Relaxed structures: TiNBr

One point defect at a time was put into TiNBr: Ti vacancy; Br vacancy; H interstitial. The perfect cell has 24 atoms. Its lattice was held, and the atoms relaxed.

A neutral Ti vacancy in TiNBr (Pmmn), 24-atom cell, relaxed in PBE+D3(BJ) (VASP):
{"group": "Fmm2", "cell": {"a": 7.85, "b": 13.389, "c": 16.531}, "sites": [["Br", "8b", 0.25, 0.25, 0.4152], ["Br", "8c", 0, 0.1247, 0.0843], ["Br", "8c", 0, 0.1257, 0.5811], ["Br", "8d", 0.2488, 0, 0.4158], ["N", "8b", 0.25, 0.25, 0.2252], ["N", "8c", 0, 0.1251, 0.7702], ["N", "8c", 0, 0.1361, 0.2801], ["N", "8d", 0.248, 0, 0.7304], ["Ti", "4a", 0, 0, 0.7065], ["Ti", "8c", 0, 0.2486, 0.2058], ["Ti", "16e", 0.2434, 0.1217, 0.2931]]}

A neutral Br vacancy in TiNBr (Pmmn), 24-atom cell, spin-polarized, relaxed in PBE+D3(BJ) (VASP):
{"group": "Fmm2", "cell": {"a": 7.85, "b": 13.389, "c": 16.531}, "sites": [["Br", "4a", 0, 0, 0.7095], ["Br", "8c", 0, 0.2343, 0.2086], ["Br", "16e", 0.2476, 0.1229, 0.5398], ["N", "4a", 0, 0, 0.387], ["N", "4a", 0, 0, 0.8955], ["N", "8c", 0, 0.2491, 0.9013], ["N", "16e", 0.2493, 0.1271, 0.8524], ["Ti", "8b", 0.25, 0.25, 0.4216], ["Ti", "8c", 0, 0.1235, 0.8319], ["Ti", "8c", 0, 0.1348, 0.3351], ["Ti", "8d", 0.2456, 0, 0.4163]]}

A neutral H interstitial in TiNBr (Pmmn), 24-atom cell, spin-polarized, relaxed in PBE+D3(BJ) (VASP):
{"group": "Fmm2", "cell": {"a": 7.85, "b": 13.389, "c": 16.531}, "sites": [["Br", "4a", 0, 0, 0.2113], ["Br", "4a", 0, 0, 0.7178], ["Br", "8c", 0, 0.2485, 0.7129], ["Br", "16e", 0.244, 0.1252, 0.543], ["H", "4a", 0, 0, 0.975], ["N", "4a", 0, 0, 0.3991], ["N", "4a", 0, 0, 0.912], ["N", "8c", 0, 0.25, 0.8994], ["N", "16e", 0.2494, 0.124, 0.3552], ["Ti", "8b", 0.25, 0.25, 0.4224], ["Ti", "8c", 0, 0.1272, 0.331], ["Ti", "8c", 0, 0.1278, 0.8361], ["Ti", "8d", 0.2374, 0, 0.4208]]}
